Relaxed structures: Sn3Si6C

Biaxial strain was applied to Sn3Si6C in the (001) plane. Positive strain is tensile. Indices refer to the conventional cell of the ordered crystal (Imm2). The atoms and the rest of the lattice relaxed, so that the only stress is the imposed one.

Sn3Si6C (Imm2), -0.5% biaxial strain in the (001) plane, relaxed in r2SCAN (VASP):
{"group": "Imm2", "cell": {"a": 3.887, "b": 3.909, "c": 28.462}, "sites": [["C", "2a", 0, 0, 0.895], ["Si", "2a", 0, 0, 0.4961], ["Si", "2a", 0, 0, 0.7032], ["Si", "2b", 0, 0.5, 0.1563], ["Si", "2b", 0, 0.5, 0.3646], ["Si", "2b", 0, 0.5, 0.5412], ["Si", "2b", 0, 0.5, 0.7498], ["Sn", "2a", 0, 0, 0.0994], ["Sn", "2a", 0, 0, 0.3069], ["Sn", "2b", 0, 0.5, 0.9374]]}

Sn3Si6C (Imm2), -0.5% biaxial strain in the (001) plane, relaxed in PBEsol (VASP):
{"group": "Imm2", "cell": {"a": 3.87, "b": 3.895, "c": 28.41}, "sites": [["C", "2a", 0, 0, 0.8946], ["Si", "2a", 0, 0, 0.4956], ["Si", "2a", 0, 0, 0.7035], ["Si", "2b", 0, 0.5, 0.1564], ["Si", "2b", 0, 0.5, 0.3654], ["Si", "2b", 0, 0.5, 0.5409], ["Si", "2b", 0, 0.5, 0.7501], ["Sn", "2a", 0, 0, 0.0993], ["Sn", "2a", 0, 0, 0.3074], ["Sn", "2b", 0, 0.5, 0.9367]]}

Sn3Si6C (Imm2), +0.5% biaxial strain in the (001) plane, relaxed in r2SCAN (VASP):
{"group": "Imm2", "cell": {"a": 3.926, "b": 3.948, "c": 28.233}, "sites": [["C", "2b", 0, 0.5, 0.895], ["Si", "2a", 0, 0, 0.1563], ["Si", "2a", 0, 0, 0.3644], ["Si", "2a", 0, 0, 0.5413], ["Si", "2a", 0, 0, 0.7499], ["Si", "2b", 0, 0.5, 0.496], ["Si", "2b", 0, 0.5, 0.7033], ["Sn", "2a", 0, 0, 0.9374], ["Sn", "2b", 0, 0.5, 0.0994], ["Sn", "2b", 0, 0.5, 0.307]]}

Sn3Si6C (Imm2), +0.5% biaxial strain in the (001) plane, relaxed in PBEsol (VASP):
{"group": "Imm2", "cell": {"a": 3.909, "b": 3.934, "c": 28.166}, "sites": [["C", "2a", 0, 0, 0.8945], ["Si", "2a", 0, 0, 0.4955], ["Si", "2a", 0, 0, 0.7035], ["Si", "2b", 0, 0.5, 0.1564], ["Si", "2b", 0, 0.5, 0.3654], ["Si", "2b", 0, 0.5, 0.5409], ["Si", "2b", 0, 0.5, 0.7502], ["Sn", "2a", 0, 0, 0.0993], ["Sn", "2a", 0, 0, 0.3075], ["Sn", "2b", 0, 0.5, 0.9367]]}

Sn3Si6C (Imm2), +1% biaxial strain in the (001) plane, relaxed in r2SCAN (VASP):
{"group": "Imm2", "cell": {"a": 3.945, "b": 3.967, "c": 28.117}, "sites": [["C", "2b", 0, 0.5, 0.895], ["Si", "2a", 0, 0, 0.1563], ["Si", "2a", 0, 0, 0.3643], ["Si", "2a", 0, 0, 0.5413], ["Si", "2a", 0, 0, 0.75], ["Si", "2b", 0, 0.5, 0.496], ["Si", "2b", 0, 0.5, 0.7033], ["Sn", "2a", 0, 0, 0.9374], ["Sn", "2b", 0, 0.5, 0.0994], ["Sn", "2b", 0, 0.5, 0.307]]}

Sn3Si6C (Imm2), +1% biaxial strain in the (001) plane, other dimensions held, relaxed in r2SCAN (VASP):
{"group": "Imm2", "cell": {"a": 3.945, "b": 3.967, "c": 28.35}, "sites": [["C", "2b", 0, 0.5, 0.8951], ["Si", "2a", 0, 0, 0.1563], ["Si", "2a", 0, 0, 0.3642], ["Si", "2a", 0, 0, 0.5413], ["Si", "2a", 0, 0, 0.7499], ["Si", "2b", 0, 0.5, 0.4961], ["Si", "2b", 0, 0.5, 0.7033], ["Sn", "2a", 0, 0, 0.9375], ["Sn", "2b", 0, 0.5, 0.0994], ["Sn", "2b", 0, 0.5, 0.3069]]}

Sn3Si6C (Imm2), +1% biaxial strain in the (001) plane, other dimensions held, relaxed in PBEsol (VASP):
{"group": "Imm2", "cell": {"a": 3.928, "b": 3.953, "c": 28.288}, "sites": [["C", "2a", 0, 0, 0.8946], ["Si", "2a", 0, 0, 0.4956], ["Si", "2a", 0, 0, 0.7035], ["Si", "2b", 0, 0.5, 0.1564], ["Si", "2b", 0, 0.5, 0.3652], ["Si", "2b", 0, 0.5, 0.541], ["Si", "2b", 0, 0.5, 0.7502], ["Sn", "2a", 0, 0, 0.0993], ["Sn", "2a", 0, 0, 0.3074], ["Sn", "2b", 0, 0.5, 0.9368]]}
